Relaxed structures: HgAl2S4

The amount of Cl in HgAl2S4 was varied, by putting it in place of one S atom in cells of 28, 14 and 7 atoms. In each cell the atoms and the lattice relaxed.

Cl substituting for S in HgAl2S4 (P-42m), 6.25% Cl, relaxed in PBE:
28
Lattice="5.2188 5.2188 6.1642 -5.2439 5.244 -6.166 -5.244 5.2439 6.166" pbc="T T T"
S -3.812 6.676 -4.447
Hg -4.913 5.575 -0.271
Hg 0.026 0.026 0.03
S -1.439 3.828 1.697
S 1.382 6.583 1.734
S -6.66 9.049 1.697
S -1.436 9.052 1.682
S -3.905 11.87 1.734
S -3.873 6.615 1.799
Al -0.036 2.621 3.028
Al -0.05 7.832 3.036
Al -2.656 10.438 3.036
Al -7.867 10.452 3.028
Al -2.628 5.193 3.094
Al -5.295 7.86 3.094
Al 2.482 5.295 3.232
Al -5.192 12.97 3.232
S -1.438 6.632 4.411
S -3.856 9.05 4.411
S 1.399 9.007 4.357
S -1.48 11.887 4.357
S 1.341 3.788 4.454
S -6.7 11.829 4.454
Hg -0.08 5.262 6.152
Hg -5.225 10.408 6.152
Cl -1.335 9.153 8.131
S 1.383 9.046 10.657
S -1.441 11.871 10.657

Cl substituting for S in HgAl2S4 (P-42m), 12.5% Cl, relaxed in PBE:
14
Lattice="-5.2399 5.2399 0 -5.2019 -5.2019 -0.0786 5.2668 0.027 6.444" pbc="T T T"
S -6.652 -1.412 1.791
S -3.887 1.352 1.799
S -3.772 -3.772 1.851
Cl -1.255 -1.255 1.945
Al -0.042 2.603 3.227
Al -2.636 5.198 3.227
Al -2.712 0.051 3.253
Al -5.189 2.527 3.253
S -1.449 -3.819 4.504
S -3.819 -1.449 4.504
S 1.355 -1.414 4.578
S -1.414 1.355 4.578
Hg -4.646 0.594 6.055
Hg -0.06 -0.06 6.397

Cl substituting for S in HgAl2S4 (P-42m), 25% Cl, relaxed in PBE:
7
Lattice="5.1757 -0.0255 -0.0207 -0.0255 5.1757 -0.0207 -0.025 -0.025 7.2169" pbc="T T T"
S 1.271 1.271 2.223
Cl 3.796 3.796 2.327
Al 5.122 2.394 3.652
Al 2.394 5.122 3.652
S 3.704 1.26 4.967
S 1.26 3.704 4.967
Hg 0.38 0.38 6.935
